Relaxed structures: Cu2CdSnSe4

The amount of Mn in Cu2CdSnSe4 was varied, by putting it in place of one Cu atom in cells of 64, 40 and 16 atoms. In each cell the atoms and the lattice relaxed.

Cu2CdSnSe4 (I-42m), relaxed in LDA (GPAW):
{"group": "I-42m", "cell": {"a": 5.735, "c": 11.291}, "sites": [["Cd", "2a", 0, 0, 0], ["Cu", "4d", 0, 0.5, 0.25], ["Se", "8i", 0.2469, 0.2469, 0.642], ["Sn", "2b", 0, 0, 0.5]]}

Mn substituting for Cu in Cu2CdSnSe4 (I-42m), 6.25% Mn, spin-polarized, relaxed in r2SCAN (our DFT code):
{"group": "I-4", "cell": {"a": 11.738, "c": 23.035}, "sites": [["Cd", "8g", 0.0003, 0.7507, 0.3748], ["Cd", "8g", 0.0029, 0.2537, 0.873], ["Cu", "2b", 0, 0, 0.5], ["Cu", "2c", 0, 0.5, 0.25], ["Cu", "2d", 0, 0.5, 0.75], ["Cu", "4e", 0, 0, 0.2511], ["Cu", "4f", 0, 0.5, 0.5002], ["Cu", "8g", 0.247, 0.2479, 0.4983], ["Cu", "8g", 0.2498, 0.7498, 0.7499], ["Mn", "2a", 0, 0, 0], ["Se", "8g", 0.1216, 0.3717, 0.6956], ["Se", "8g", 0.1221, 0.6275, 0.5548], ["Se", "8g", 0.1221, 0.1269, 0.5547], ["Se", "8g", 0.1222, 0.8731, 0.1962], ["Se", "8g", 0.1227, 0.8721, 0.6952], ["Se", "8g", 0.1228, 0.6261, 0.0546], ["Se", "8g", 0.1233, 0.3731, 0.1958], ["Se", "8g", 0.1284, 0.132, 0.0575], ["Sn", "8g", 0.0001, 0.2494, 0.6249], ["Sn", "8g", 0.0025, 0.747, 0.1265]]}

Mn substituting for Cu in Cu2CdSnSe4 (I-42m), 6.25% Mn, spin-polarized, relaxed in PBEsol (our DFT code):
{"group": "I-4", "cell": {"a": 11.635, "c": 22.865}, "sites": [["Cd", "8g", 0.0003, 0.7506, 0.3747], ["Cd", "8g", 0.0026, 0.2527, 0.8735], ["Cu", "2b", 0, 0, 0.5], ["Cu", "2c", 0, 0.5, 0.25], ["Cu", "2d", 0, 0.5, 0.75], ["Cu", "4e", 0, 0, 0.2509], ["Cu", "4f", 0, 0.5, 0.5], ["Cu", "8g", 0.2476, 0.2483, 0.4985], ["Cu", "8g", 0.2498, 0.2502, 0.7502], ["Mn", "2a", 0, 0, 0], ["Se", "8g", 0.1228, 0.3729, 0.6964], ["Se", "8g", 0.123, 0.6264, 0.5539], ["Se", "8g", 0.1231, 0.8739, 0.1969], ["Se", "8g", 0.1232, 0.1261, 0.5538], ["Se", "8g", 0.1234, 0.8729, 0.6961], ["Se", "8g", 0.1238, 0.6253, 0.0538], ["Se", "8g", 0.1242, 0.3738, 0.1967], ["Se", "8g", 0.128, 0.1303, 0.0558], ["Sn", "8g", 0.0002, 0.2496, 0.6249], ["Sn", "8g", 0.0022, 0.7474, 0.1262]]}

Mn substituting for Cu in Cu2CdSnSe4 (I-42m), 10% Mn, spin-polarized, relaxed in r2SCAN (our DFT code):
{"group": "I-4", "cell": {"a": 13.145, "c": 11.55}, "sites": [["Cd", "2b", 0, 0, 0.5], ["Cd", "8g", 0.0989, 0.7033, 0.0041], ["Cu", "2c", 0, 0.5, 0.25], ["Cu", "8g", 0.0996, 0.1996, 0.2493], ["Cu", "8g", 0.1009, 0.1974, 0.7537], ["Mn", "2d", 0, 0.5, 0.75], ["Se", "8g", 0.0494, 0.853, 0.8604], ["Se", "8g", 0.0501, 0.8487, 0.3581], ["Se", "8g", 0.0502, 0.3433, 0.6354], ["Se", "8g", 0.0524, 0.3509, 0.1423], ["Se", "8g", 0.247, 0.7499, 0.6421], ["Sn", "2a", 0, 0, 0], ["Sn", "8g", 0.1028, 0.7016, 0.4966]]}

Mn substituting for Cu in Cu2CdSnSe4 (I-42m), 10% Mn, spin-polarized, relaxed in PBEsol (our DFT code):
{"group": "I-4", "cell": {"a": 13.023, "c": 11.459}, "sites": [["Cd", "2b", 0, 0, 0.5], ["Cd", "8g", 0.0988, 0.7021, 0.0027], ["Cu", "2c", 0, 0.5, 0.25], ["Cu", "8g", 0.0995, 0.1997, 0.2492], ["Cu", "8g", 0.1009, 0.1981, 0.7538], ["Mn", "2d", 0, 0.5, 0.75], ["Se", "8g", 0.0498, 0.8519, 0.8585], ["Se", "8g", 0.0501, 0.8498, 0.3563], ["Se", "8g", 0.0505, 0.345, 0.6396], ["Se", "8g", 0.0515, 0.3506, 0.1435], ["Se", "8g", 0.2483, 0.7506, 0.6431], ["Sn", "2a", 0, 0, 0], ["Sn", "8g", 0.1021, 0.7016, 0.4974]]}

Mn substituting for Cu in Cu2CdSnSe4 (I-42m), 10% Mn, spin-polarized, relaxed in HISS (our DFT code):
{"group": "I-4", "cell": {"a": 13.172, "c": 11.511}, "sites": [["Cd", "2b", 0, 0, 0.5], ["Cd", "8g", 0.099, 0.7042, 0.0047], ["Cu", "2c", 0, 0.5, 0.25], ["Cu", "8g", 0.0994, 0.1994, 0.2499], ["Cu", "8g", 0.1005, 0.1978, 0.754], ["Mn", "2d", 0, 0.5, 0.75], ["Se", "8g", 0.0484, 0.3431, 0.6301], ["Se", "8g", 0.0489, 0.8546, 0.8644], ["Se", "8g", 0.0512, 0.8472, 0.3624], ["Se", "8g", 0.0539, 0.3512, 0.1382], ["Se", "8g", 0.2446, 0.7489, 0.6376], ["Sn", "2a", 0, 0, 0], ["Sn", "8g", 0.1029, 0.7014, 0.4959]]}

Mn substituting for Cu in Cu2CdSnSe4 (I-42m), 25% Mn, spin-polarized, relaxed in r2SCAN (our DFT code):
16
Lattice="-2.9546 2.954 5.8383 2.9546 -2.954 5.8383 5.9212 5.9201 0" pbc="T T T"
Se 1.421 1.524 1.613
Se 4.423 4.444 1.659
Mn 2.958 0.003 2.928
Cu 2.964 5.917 2.921
Cu 0.003 2.957 3.004
Se 4.5 1.536 4.229
Se 7.336 4.39 4.229
Se 1.489 4.452 4.172
Se 4.438 7.382 4.172
Cd 2.963 3.021 5.837
Sn 0.05 5.909 5.843
Sn 5.877 5.925 5.843
Cd 2.964 8.813 5.837
Se 1.54 1.436 7.451
Se 4.459 4.437 7.498
Cu 2.964 5.917 8.663

Mn substituting for Cu in Cu2CdSnSe4 (I-42m), 25% Mn, spin-polarized, relaxed in PBEsol (our DFT code):
16
Lattice="-2.9232 2.9211 5.7724 2.9232 -2.9211 5.7724 5.8637 5.8595 0" pbc="T T T"
Se 1.418 1.498 1.63
Se 4.39 4.41 1.654
Mn 2.928 0.004 2.887
Cu 2.936 5.855 2.894
Cu 0.004 2.925 2.966
Se 4.428 1.52 4.138
Se 7.291 4.349 4.138
Se 1.474 4.405 4.116
Se 4.398 7.305 4.116
Cd 2.923 2.975 5.771
Sn 0.036 5.859 5.778
Sn 5.836 5.851 5.778
Cd 2.95 8.735 5.771
Se 1.514 1.432 7.402
Se 4.406 4.379 7.427
Cu 2.936 5.855 8.576

Mn substituting for Cu in Cu2CdSnSe4 (I-42m), 25% Mn, spin-polarized, relaxed in LDA (GPAW):
16
Lattice="-2.8876 2.8819 5.7051 2.8876 -2.8819 5.7051 5.7852 5.7736 0" pbc="T T T"
Se 1.411 1.469 1.621
Se 4.332 4.349 1.633
Cu 0.002 2.884 2.924
Cu 2.895 5.771 2.869
Se 4.346 1.492 4.066
Se 1.442 4.349 4.085
Se 7.219 4.286 4.066
Se 4.348 7.193 4.085
Sn 5.788 0.031 5.71
Cd 2.879 2.924 5.703
Sn 5.777 5.748 5.71
Cd 2.911 8.619 5.703
Se 1.482 1.418 7.326
Se 4.345 4.311 7.338
Mn 0.002 2.884 8.549
Cu 2.895 5.771 8.482

Mn substituting for Cu in Cu2CdSnSe4 (I-42m), 25% Mn, spin-polarized, relaxed in HISS (our DFT code):
16
Lattice="-2.9613 2.9611 5.8194 2.9613 -2.9611 5.8194 5.9415 5.9412 0" pbc="T T T"
Se 1.443 1.55 1.549
Se 4.422 4.444 1.605
Mn 2.966 0.005 2.91
Cu 2.975 5.936 2.922
Cu 0.005 2.966 3.01
Se 1.477 4.484 4.213
Se 4.474 7.389 4.213
Se 4.525 1.528 4.26
Se 7.349 4.422 4.26
Cd 2.976 3.035 5.821
Sn 0.054 5.937 5.824
Sn 5.896 5.936 5.824
Cd 2.975 8.837 5.821
Se 1.527 1.421 7.368
Se 4.49 4.467 7.424
Cu 2.975 5.936 8.628
